Relaxed structures: Zr2CN

A uniaxial stress strained Zr2CN along [100]. Positive strain is tensile. The atoms and the rest of the lattice relaxed, so that the only stress is the imposed one.

Zr2CN (P4/mmm), +0.75% uniaxial strain along [100], relaxed in PBEsol:
{"group": "Pmmm", "cell": {"a": 3.254, "b": 3.286, "c": 4.604}, "sites": [["C", "1h", 0.5, 0.5, 0.5], ["N", "1a", 0, 0, 0], ["Zr", "1c", 0, 0, 0.5], ["Zr", "1f", 0.5, 0.5, 0]]}

Zr2CN (P4/mmm), +1.5% uniaxial strain along [100], relaxed in PBEsol:
{"group": "Pmmm", "cell": {"a": 3.247, "b": 3.31, "c": 4.598}, "sites": [["C", "1h", 0.5, 0.5, 0.5], ["N", "1a", 0, 0, 0], ["Zr", "1c", 0, 0, 0.5], ["Zr", "1f", 0.5, 0.5, 0]]}

Zr2CN (P4/mmm), +2.25% uniaxial strain along [100], relaxed in PBEsol:
{"group": "Pmmm", "cell": {"a": 3.24, "b": 3.335, "c": 4.593}, "sites": [["C", "1h", 0.5, 0.5, 0.5], ["N", "1a", 0, 0, 0], ["Zr", "1c", 0, 0, 0.5], ["Zr", "1f", 0.5, 0.5, 0]]}

Zr2CN (P4/mmm), +2.25% uniaxial strain along [100], other dimensions held, relaxed in PBEsol:
{"group": "Pmmm", "cell": {"a": 3.261, "b": 3.335, "c": 4.609}, "sites": [["C", "1h", 0.5, 0.5, 0.5], ["N", "1a", 0, 0, 0], ["Zr", "1c", 0, 0, 0.5], ["Zr", "1f", 0.5, 0.5, 0]]}
